Relaxed structures: GaAs

Hydrostatic pressure was applied to GaAs. The atoms and the lattice relaxed at each pressure.

GaAs (F-43m), at 2 GPa, relaxed in LDA (GPAW):
{"group": "F-43m", "cell": {"a": 5.586}, "sites": [["As", "4c", 0.25, 0.25, 0.25], ["Ga", "4a", 0, 0, 0]]}

GaAs (F-43m), at 2 GPa, relaxed in PBE (CP2K):
{"group": "F-43m", "cell": {"a": 5.703}, "sites": [["As", "4c", 0.25, 0.25, 0.25], ["Ga", "4a", 0, 0, 0]]}

GaAs (F-43m), at 4 GPa, relaxed in PBEsol (VASP):
{"group": "F-43m", "cell": {"a": 5.565}, "sites": [["As", "4c", 0.25, 0.25, 0.25], ["Ga", "4a", 0, 0, 0]]}

GaAs (F-43m), at 4 GPa, relaxed in LDA (GPAW):
{"group": "F-43m", "cell": {"a": 5.544}, "sites": [["As", "4c", 0.25, 0.25, 0.25], ["Ga", "4a", 0, 0, 0]]}

GaAs (F-43m), at 4 GPa, relaxed in r2SCAN (GPAW):
{"group": "F-43m", "cell": {"a": 5.589}, "sites": [["As", "4c", 0.25, 0.25, 0.25], ["Ga", "4a", 0, 0, 0]]}

GaAs (F-43m), at 4 GPa, relaxed in PBE (CP2K):
{"group": "F-43m", "cell": {"a": 5.652}, "sites": [["As", "4c", 0.25, 0.25, 0.25], ["Ga", "4a", 0, 0, 0]]}

GaAs (F-43m), at 8 GPa, relaxed in PBEsol (VASP):
{"group": "F-43m", "cell": {"a": 5.488}, "sites": [["As", "4c", 0.25, 0.25, 0.25], ["Ga", "4a", 0, 0, 0]]}

GaAs (F-43m), at 8 GPa, relaxed in LDA (GPAW):
{"group": "F-43m", "cell": {"a": 5.473}, "sites": [["As", "4c", 0.25, 0.25, 0.25], ["Ga", "4a", 0, 0, 0]]}

GaAs (F-43m), at 8 GPa, relaxed in r2SCAN (GPAW):
{"group": "F-43m", "cell": {"a": 5.516}, "sites": [["As", "4c", 0.25, 0.25, 0.25], ["Ga", "4a", 0, 0, 0]]}

GaAs (F-43m), at 8 GPa, relaxed in PBE (CP2K):
{"group": "F-43m", "cell": {"a": 5.567}, "sites": [["As", "4c", 0.25, 0.25, 0.25], ["Ga", "4a", 0, 0, 0]]}
